Computed properties of Zr3Pt3Al2Ga (Amm2)

This crystal was modelled from ZrPtGa (P-62m) by replacing 66.7% of the Ga by Al in an ordered pattern.

Quantum ESPRESSO relaxed the cell in PBEsol, with GBRV 1.5 ultrasoft PBEsol pseudopotentials, cutoffs of 50 Ry for the orbitals and 400 Ry for the density, and Gaussian smearing of 0.1 eV. That geometry also served for mTASK (VASP). A copy was also relaxed with the machine-learned potential PET-OMAD-S and r2SCAN (GPAW).

Computing times, on virtual CPUs of a shared Intel Xeon server
Method | k-points | One run
PBEsol (Quantum ESPRESSO) | 5×5×9 | 2.9 min on 8 CPUs
mTASK (VASP) | 5×5×9 | not given
r2SCAN (GPAW) | 5×5×9 | not given
PET-OMAD-S | n/a | under 1 s on 1 CPU
One run is the wall time to compute the 9-atom cell from scratch, at fixed geometry with those k-points, plus any analysis of its bands, orbitals and charges, which differs between methods.

A machine-learned potential finds that this structure, once disturbed, distorts and gains at least 9 meV per atom. mTASK is a more strongly nonlocal form of the meta-GGA TASK, made for the gaps of low-dimensional materials. The density of states is a broadened average over interpolated bands, and can be 20% or more from the value at the Fermi level itself.

Property | PBEsol | PET-OMAD-S | mTASK | r2SCAN
Formation energy (eV/atom) | −1.042 | −1.038 | n/a | −1.113
Volume per atom (Å³) | 17.35 | 17.37 | n/a | 17.72
Bulk modulus (GPa) | n/a | 153 | n/a | n/a
Density of states within 0.4 eV of E_F (states/eV per atom) | 0.41 | n/a | 0.30 | 0.55

It has no band gap in PBEsol.

At 0 K, PET-OMAD-S finds it unstable, with imaginary vibration in a supercell of 18 atoms (down to 39i cm⁻¹).

The crystal is orthorhombic (Amm2). Its primitive cell in fractional coordinates:
a, b, c = 7.066, 7.066, 3.597 Å; α, β, γ = 90°, 90°, 119.6°
Al 0.74 0.9968 0.5
Al 0.9968 0.74 0.5
Ga 0.2642 0.2642 0.5
Zr 0.3983 0.0008 0
Zr 0.5963 0.5963 0
Zr 0.0008 0.3983 0
Pt 0.997 0.997 0
Pt 0.3339 0.6726 0.5
Pt 0.6726 0.3339 0.5